Relaxed structures: PbSnSeTe

Hydrostatic pressure was applied to PbSnSeTe. The atoms and the lattice relaxed at each pressure.

PbSnSeTe (R3m), at 1 GPa, relaxed in PBEsol (VASP):
{"group": "R3m", "cell": {"a": 4.352, "c": 21.303}, "sites": [["Pb", "3a", 0, 0, 0.7448], ["Se", "3a", 0, 0, 0.9965], ["Sn", "3a", 0, 0, 0.2563], ["Te", "3a", 0, 0, 0.5024]]}

PbSnSeTe (R3m), at 2 GPa, relaxed in PBEsol (VASP):
{"group": "R3m", "cell": {"a": 4.327, "c": 21.169}, "sites": [["Pb", "3a", 0, 0, 0.7447], ["Se", "3a", 0, 0, 0.9965], ["Sn", "3a", 0, 0, 0.2562], ["Te", "3a", 0, 0, 0.5025]]}

PbSnSeTe (R3m), at 3 GPa, relaxed in PBEsol (VASP):
{"group": "R3m", "cell": {"a": 4.305, "c": 21.044}, "sites": [["Pb", "3a", 0, 0, 0.2554], ["Se", "3a", 0, 0, 0.0035], ["Sn", "3a", 0, 0, 0.7438], ["Te", "3a", 0, 0, 0.4974]]}
